Relaxed structures: Sc4RhNi2Zn

In Sc4RhNi2Zn, every Rh atom was replaced by Ru, Ag or Au. Each began in the structure of Sc4RhNi2Zn, and the atoms and the lattice relaxed within its symmetry.

Sc4RhNi2Zn (R-3m), relaxed in PBEsol:
{"group": "R-3m", "cell": {"a": 4.5, "c": 22.132}, "sites": [["Ni", "6c", 0, 0, 0.2502], ["Rh", "3a", 0, 0, 0], ["Sc", "6c", 0, 0, 0.1225], ["Sc", "6c", 0, 0, 0.3732], ["Zn", "3b", 0, 0, 0.5]]}

Sc4RhNi2Zn (R-3m), relaxed in r2SCAN+rVV10:
{"group": "R-3m", "cell": {"a": 4.519, "c": 22.252}, "sites": [["Ni", "6c", 0, 0, 0.2506], ["Rh", "3a", 0, 0, 0], ["Sc", "6c", 0, 0, 0.1227], ["Sc", "6c", 0, 0, 0.3733], ["Zn", "3b", 0, 0, 0.5]]}

Sc4RhNi2Zn (R-3m), relaxed in HSE06:
{"group": "R-3m", "cell": {"a": 4.541, "c": 22.463}, "sites": [["Ni", "6c", 0, 0, 0.2514], ["Rh", "3a", 0, 0, 0], ["Sc", "6c", 0, 0, 0.1216], ["Sc", "6c", 0, 0, 0.3727], ["Zn", "3b", 0, 0, 0.5]]}

Sc4RuNi2Zn (R-3m), relaxed in PBEsol:
{"group": "R-3m", "cell": {"a": 4.49, "c": 22.123}, "sites": [["Ni", "6c", 0, 0, 0.2509], ["Ru", "3a", 0, 0, 0], ["Sc", "6c", 0, 0, 0.1212], ["Sc", "6c", 0, 0, 0.3723], ["Zn", "3b", 0, 0, 0.5]]}

Sc4RuNi2Zn (R-3m), relaxed in r2SCAN+rVV10:
{"group": "R-3m", "cell": {"a": 4.509, "c": 22.245}, "sites": [["Ni", "6c", 0, 0, 0.2511], ["Ru", "3a", 0, 0, 0], ["Sc", "6c", 0, 0, 0.1214], ["Sc", "6c", 0, 0, 0.3725], ["Zn", "3b", 0, 0, 0.5]]}

Sc4RuNi2Zn (R-3m), relaxed in HSE06:
{"group": "R-3m", "cell": {"a": 4.527, "c": 22.495}, "sites": [["Ni", "6c", 0, 0, 0.252], ["Ru", "3a", 0, 0, 0], ["Sc", "6c", 0, 0, 0.12], ["Sc", "6c", 0, 0, 0.3717], ["Zn", "3b", 0, 0, 0.5]]}

Sc4AgNi2Zn (R-3m), relaxed in PBEsol:
{"group": "R-3m", "cell": {"a": 4.571, "c": 22.48}, "sites": [["Ag", "3a", 0, 0, 0], ["Ni", "6c", 0, 0, 0.2476], ["Sc", "6c", 0, 0, 0.1265], ["Sc", "6c", 0, 0, 0.3768], ["Zn", "3b", 0, 0, 0.5]]}

Sc4AgNi2Zn (R-3m), relaxed in r2SCAN+rVV10:
{"group": "R-3m", "cell": {"a": 4.593, "c": 22.592}, "sites": [["Ag", "3a", 0, 0, 0], ["Ni", "6c", 0, 0, 0.2477], ["Sc", "6c", 0, 0, 0.1265], ["Sc", "6c", 0, 0, 0.3769], ["Zn", "3b", 0, 0, 0.5]]}

Sc4AgNi2Zn (R-3m), relaxed in HSE06:
{"group": "R-3m", "cell": {"a": 4.632, "c": 22.771}, "sites": [["Ag", "3a", 0, 0, 0], ["Ni", "6c", 0, 0, 0.247], ["Sc", "6c", 0, 0, 0.1264], ["Sc", "6c", 0, 0, 0.3768], ["Zn", "3b", 0, 0, 0.5]]}

Sc4AuNi2Zn (R-3m), relaxed in PBEsol:
{"group": "R-3m", "cell": {"a": 4.562, "c": 22.505}, "sites": [["Au", "3a", 0, 0, 0], ["Ni", "6c", 0, 0, 0.2457], ["Sc", "6c", 0, 0, 0.1259], ["Sc", "6c", 0, 0, 0.3764], ["Zn", "3b", 0, 0, 0.5]]}

Sc4AuNi2Zn (R-3m), relaxed in r2SCAN+rVV10:
{"group": "R-3m", "cell": {"a": 4.583, "c": 22.597}, "sites": [["Au", "3a", 0, 0, 0], ["Ni", "6c", 0, 0, 0.2457], ["Sc", "6c", 0, 0, 0.1259], ["Sc", "6c", 0, 0, 0.3764], ["Zn", "3b", 0, 0, 0.5]]}

Sc4AuNi2Zn (R-3m), relaxed in HSE06:
{"group": "R-3m", "cell": {"a": 4.619, "c": 22.766}, "sites": [["Au", "3a", 0, 0, 0], ["Ni", "6c", 0, 0, 0.2454], ["Sc", "6c", 0, 0, 0.1257], ["Sc", "6c", 0, 0, 0.3762], ["Zn", "3b", 0, 0, 0.5]]}
